Relaxed structures: VPtTe4

Biaxial strain was applied to VPtTe4 in the (001) plane. Positive strain is tensile. Indices refer to the conventional cell of the ordered crystal (P2/m). On the hexagonal axes of the simpler crystal in which V and Pt aren't told apart, (001) is of the type {10-10}. The atoms and the rest of the lattice relaxed, so that the only stress is the imposed one.

VPtTe4 (P2/m), -2% biaxial strain in the (001) plane, spin-polarized, relaxed in PBE+D3(BJ) (GPAW):
{"group": "P2/m", "cell": {"a": 5.512, "b": 3.753, "c": 6.997, "beta": 92.06}, "sites": [["Pt", "1a", 0, 0, 0], ["Te", "2m", 0.2753, 0, 0.3338], ["Te", "2n", 0.2622, 0.5, 0.8317], ["V", "1f", 0, 0.5, 0.5]]}

VPtTe4 (P2/m), -1% biaxial strain in the (001) plane, spin-polarized, relaxed in PBE+D3(BJ) (GPAW):
{"group": "P2/m", "cell": {"a": 5.568, "b": 3.791, "c": 6.919, "beta": 91.49}, "sites": [["Pt", "1a", 0, 0, 0], ["Te", "2m", 0.2747, 0, 0.3344], ["Te", "2n", 0.2609, 0.5, 0.8323], ["V", "1f", 0, 0.5, 0.5]]}

VPtTe4 (P2/m), +1% biaxial strain in the (001) plane, spin-polarized, relaxed in PBE+D3(BJ) (GPAW):
{"group": "P2/m", "cell": {"a": 5.681, "b": 3.868, "c": 6.768, "beta": 90.24}, "sites": [["Pt", "1a", 0, 0, 0], ["Te", "2m", 0.2725, 0, 0.3349], ["Te", "2n", 0.2583, 0.5, 0.8332], ["V", "1f", 0, 0.5, 0.5]]}

VPtTe4 (P2/m), +2% biaxial strain in the (001) plane, spin-polarized, relaxed in PBE+D3(BJ) (GPAW):
{"group": "P2/m", "cell": {"a": 5.737, "b": 3.906, "c": 6.69, "beta": 90.46}, "sites": [["Pt", "1a", 0, 0, 0], ["Te", "2m", 0.271, 0, 0.6648], ["Te", "2n", 0.2571, 0.5, 0.1665], ["V", "1f", 0, 0.5, 0.5]]}

VPtTe4 (P2/m), +2% biaxial strain in the (001) plane, other dimensions held, spin-polarized, relaxed in PBE+D3(BJ) (GPAW):
{"group": "P2/m", "cell": {"a": 5.737, "b": 3.906, "c": 6.843, "beta": 90.9}, "sites": [["Pt", "1a", 0, 0, 0], ["Te", "2m", 0.2685, 0, 0.3363], ["Te", "2n", 0.2527, 0.5, 0.8358], ["V", "1f", 0, 0.5, 0.5]]}
